Relaxed structures: Ti6Sn2O

One point defect at a time was put into Ti6Sn2O: O vacancy; Sn vacancy; Ti interstitial. The perfect cell has 36 atoms. Its lattice was held, and the atoms relaxed.

Ti6Sn2O (Fm-3m), relaxed in PBEsol:
{"group": "Fm-3m", "cell": {"a": 8.251}, "sites": [["O", "4a", 0, 0, 0], ["Sn", "8c", 0.25, 0.25, 0.25], ["Ti", "24e", 0, 0, 0.2563]]}

Ti6Sn2O (Fm-3m), relaxed in r2SCAN+D3(BJ)-ATM:
{"group": "Fm-3m", "cell": {"a": 8.292}, "sites": [["O", "4a", 0, 0, 0], ["Sn", "8c", 0.25, 0.25, 0.25], ["Ti", "24e", 0, 0, 0.257]]}

A neutral O vacancy in Ti6Sn2O (Fm-3m), 36-atom cell, relaxed in r2SCAN:
{"group": "Pm-3m", "cell": {"a": 8.324}, "sites": [["O", "3c", 0, 0.5, 0.5], ["Sn", "8g", 0.2479, 0.2479, 0.2479], ["Ti", "6e", 0, 0, 0.2534], ["Ti", "6f", 0.2596, 0.5, 0.5], ["Ti", "12h", 0, 0.2443, 0.5]]}

A neutral O vacancy in Ti6Sn2O (Fm-3m), 36-atom cell, relaxed in PBEsol:
{"group": "Pm-3m", "cell": {"a": 8.251}, "sites": [["O", "3c", 0, 0.5, 0.5], ["Sn", "8g", 0.2484, 0.2484, 0.2484], ["Ti", "6e", 0, 0, 0.2533], ["Ti", "6f", 0.2581, 0.5, 0.5], ["Ti", "12h", 0, 0.2445, 0.5]]}

A neutral O vacancy in Ti6Sn2O (Fm-3m), 36-atom cell, relaxed in r2SCAN+D3(BJ)-ATM:
{"group": "Pm-3m", "cell": {"a": 8.292}, "sites": [["O", "3c", 0, 0.5, 0.5], ["Sn", "8g", 0.248, 0.248, 0.248], ["Ti", "6e", 0, 0, 0.2532], ["Ti", "6f", 0.2594, 0.5, 0.5], ["Ti", "12h", 0, 0.244, 0.5]]}

A neutral Sn vacancy in Ti6Sn2O (Fm-3m), 36-atom cell, relaxed in r2SCAN:
{"group": "P-43m", "cell": {"a": 8.324}, "sites": [["O", "4e", 0.2422, 0.2422, 0.2422], ["Sn", "1b", 0.5, 0.5, 0.5], ["Sn", "3c", 0, 0.5, 0.5], ["Sn", "3d", 0, 0, 0.5], ["Ti", "12i", 0.0123, 0.2527, 0.7473], ["Ti", "12i", 0.2528, 0.2528, 0.5038]]}

A neutral Sn vacancy in Ti6Sn2O (Fm-3m), 36-atom cell, relaxed in PBEsol:
{"group": "P-43m", "cell": {"a": 8.251}, "sites": [["O", "4e", 0.2441, 0.2441, 0.2441], ["Sn", "1b", 0.5, 0.5, 0.5], ["Sn", "3c", 0, 0.5, 0.5], ["Sn", "3d", 0, 0, 0.5], ["Ti", "12i", 0.0106, 0.2519, 0.7481], ["Ti", "12i", 0.252, 0.252, 0.5038]]}

A neutral Sn vacancy in Ti6Sn2O (Fm-3m), 36-atom cell, relaxed in r2SCAN+D3(BJ)-ATM:
{"group": "P-43m", "cell": {"a": 8.292}, "sites": [["O", "4e", 0.2424, 0.2424, 0.2424], ["Sn", "1b", 0.5, 0.5, 0.5], ["Sn", "3c", 0, 0.5, 0.5], ["Sn", "3d", 0, 0, 0.5], ["Ti", "12i", 0.0124, 0.2523, 0.7477], ["Ti", "12i", 0.2527, 0.2527, 0.5039]]}

A neutral Ti interstitial in Ti6Sn2O (Fm-3m), 36-atom cell, relaxed in r2SCAN:
{"group": "Amm2", "cell": {"a": 8.324, "b": 11.772, "c": 11.772}, "sites": [["O", "2a", 0, 0, 0.4929], ["O", "2a", 0, 0, 0.9965], ["O", "4e", 0.5, 0.2362, 0.7378], ["Sn", "4c", 0.2378, 0, 0.2405], ["Sn", "4c", 0.2459, 0, 0.7454], ["Sn", "8f", 0.2424, 0.2454, 0.0002], ["Ti", "2b", 0.5, 0, 0.3713], ["Ti", "4c", 0.247, 0, 0.5015], ["Ti", "4c", 0.2518, 0, 0.9955], ["Ti", "4d", 0, 0.1262, 0.8685], ["Ti", "4d", 0, 0.1281, 0.6264], ["Ti", "4d", 0, 0.1286, 0.1246], ["Ti", "4d", 0, 0.1331, 0.3707], ["Ti", "4e", 0.5, 0.1094, 0.873], ["Ti", "4e", 0.5, 0.1156, 0.6138], ["Ti", "4e", 0.5, 0.1248, 0.1193], ["Ti", "4e", 0.5, 0.1786, 0.3844], ["Ti", "8f", 0.2378, 0.2434, 0.748]]}

A neutral Ti interstitial in Ti6Sn2O (Fm-3m), 36-atom cell, relaxed in PBEsol:
{"group": "Amm2", "cell": {"a": 8.251, "b": 11.669, "c": 11.669}, "sites": [["O", "2a", 0, 0, 0.4939], ["O", "2a", 0, 0, 0.9969], ["O", "4e", 0.5, 0.2363, 0.7378], ["Sn", "4c", 0.237, 0, 0.2405], ["Sn", "4c", 0.2464, 0, 0.7452], ["Sn", "8f", 0.2422, 0.2454, 0.0006], ["Ti", "2b", 0.5, 0, 0.3712], ["Ti", "4c", 0.2469, 0, 0.5004], ["Ti", "4c", 0.2513, 0, 0.9953], ["Ti", "4d", 0, 0.1257, 0.8684], ["Ti", "4d", 0, 0.1277, 0.6264], ["Ti", "4d", 0, 0.1287, 0.1238], ["Ti", "4d", 0, 0.1323, 0.3713], ["Ti", "4e", 0.5, 0.1096, 0.8723], ["Ti", "4e", 0.5, 0.1157, 0.6138], ["Ti", "4e", 0.5, 0.1252, 0.1199], ["Ti", "4e", 0.5, 0.1788, 0.3849], ["Ti", "8f", 0.2391, 0.2435, 0.748]]}

A neutral Ti interstitial in Ti6Sn2O (Fm-3m), 36-atom cell, relaxed in r2SCAN+D3(BJ)-ATM:
{"group": "Amm2", "cell": {"a": 8.292, "b": 11.727, "c": 11.727}, "sites": [["O", "2a", 0, 0, 0.4929], ["O", "2a", 0, 0, 0.9965], ["O", "4e", 0.5, 0.2363, 0.7378], ["Sn", "4c", 0.2376, 0, 0.2404], ["Sn", "4c", 0.2459, 0, 0.7454], ["Sn", "8f", 0.2424, 0.2454, 0.0003], ["Ti", "2b", 0.5, 0, 0.3708], ["Ti", "4c", 0.2474, 0, 0.5013], ["Ti", "4c", 0.2521, 0, 0.9955], ["Ti", "4d", 0, 0.1263, 0.8684], ["Ti", "4d", 0, 0.128, 0.6265], ["Ti", "4d", 0, 0.1287, 0.1246], ["Ti", "4d", 0, 0.133, 0.3706], ["Ti", "4e", 0.5, 0.1095, 0.873], ["Ti", "4e", 0.5, 0.1155, 0.6139], ["Ti", "4e", 0.5, 0.1247, 0.1193], ["Ti", "4e", 0.5, 0.1782, 0.3846], ["Ti", "8f", 0.238, 0.2436, 0.7481]]}
